Relaxed structures: PbS

In PbS, one S atom in 16 was replaced by P, As or Se. All runs used one cell of 32 atoms, in which the atoms and the lattice relaxed.

P substituting for S in PbS (Fm-3m), 1 in 16, relaxed in r2SCAN (VASP):
{"group": "Im-3m", "cell": {"a": 11.918}, "sites": [["P", "2a", 0, 0, 0], ["Pb", "8c", 0.25, 0.25, 0.25], ["Pb", "12d", 0, 0.25, 0.5], ["Pb", "12e", 0, 0, 0.2451], ["S", "6b", 0, 0, 0.5], ["S", "24h", 0, 0.2502, 0.2502]]}

P substituting for S in PbS (Fm-3m), 1 in 16, relaxed in PBEsol (VASP):
{"group": "Im-3m", "cell": {"a": 11.776}, "sites": [["P", "2a", 0, 0, 0], ["Pb", "8c", 0.25, 0.25, 0.25], ["Pb", "12d", 0, 0.25, 0.5], ["Pb", "12e", 0, 0, 0.2454], ["S", "6b", 0, 0, 0.5], ["S", "24h", 0, 0.2503, 0.2503]]}

As substituting for S in PbS (Fm-3m), 1 in 16, relaxed in r2SCAN (VASP):
{"group": "Im-3m", "cell": {"a": 11.941}, "sites": [["As", "2a", 0, 0, 0], ["Pb", "8c", 0.25, 0.25, 0.25], ["Pb", "12d", 0, 0.25, 0.5], ["Pb", "12e", 0, 0, 0.249], ["S", "6b", 0, 0, 0.5], ["S", "24h", 0, 0.2505, 0.2505]]}

As substituting for S in PbS (Fm-3m), 1 in 16, relaxed in PBEsol (VASP):
{"group": "Im-3m", "cell": {"a": 11.798}, "sites": [["As", "2a", 0, 0, 0], ["Pb", "8c", 0.25, 0.25, 0.25], ["Pb", "12d", 0, 0.25, 0.5], ["Pb", "12e", 0, 0, 0.2492], ["S", "6b", 0, 0, 0.5], ["S", "24h", 0, 0.2505, 0.2505]]}

Se substituting for S in PbS (Fm-3m), 1 in 16, relaxed in r2SCAN (VASP):
{"group": "Im-3m", "cell": {"a": 11.976}, "sites": [["Pb", "8c", 0.25, 0.25, 0.25], ["Pb", "12d", 0, 0.25, 0.5], ["Pb", "12e", 0, 0, 0.2537], ["S", "6b", 0, 0, 0.5], ["S", "24h", 0, 0.2503, 0.2503], ["Se", "2a", 0, 0, 0]]}

Se substituting for S in PbS (Fm-3m), 1 in 16, relaxed in PBEsol (VASP):
{"group": "Im-3m", "cell": {"a": 11.833}, "sites": [["Pb", "8c", 0.25, 0.25, 0.25], ["Pb", "12d", 0, 0.25, 0.5], ["Pb", "12e", 0, 0, 0.2538], ["S", "6b", 0, 0, 0.5], ["S", "24h", 0, 0.2503, 0.2503], ["Se", "2a", 0, 0, 0]]}
